Relaxed structures: MoSeTe

Sheets with different numbers of (001) layers were taken from layered MoSeTe, stacked as in the bulk. Indices refer to the conventional cell of the ordered crystal (Pmn21). Each sheet stands free in vacuum, and its atoms and in-plane lattice relaxed.

A sheet of MoSeTe (Pmn21), 3 layers, relaxed in PBE+D3(BJ) (GPAW):
18
Lattice="3.3499 0 0 0 6.1277 0 0 0 29.6987" pbc="T T F"
Se 0 4.336 6.455
Se 1.675 1.295 7.016
Mo 1.675 3.699 8.215
Mo 0 5.968 8.414
Te 0 2.194 9.848
Te 1.675 5.28 10.403
Se 1.675 1.793 12.879
Se 0 4.822 13.466
Mo 0 2.435 14.633
Mo 1.675 0.157 14.819
Te 1.675 3.93 16.273
Te 0 0.85 16.809
Se 0 4.341 19.314
Se 1.675 1.327 19.879
Mo 1.675 3.697 21.069
Mo 0 5.996 21.235
Te 0 2.203 22.742
Te 1.675 5.31 23.219
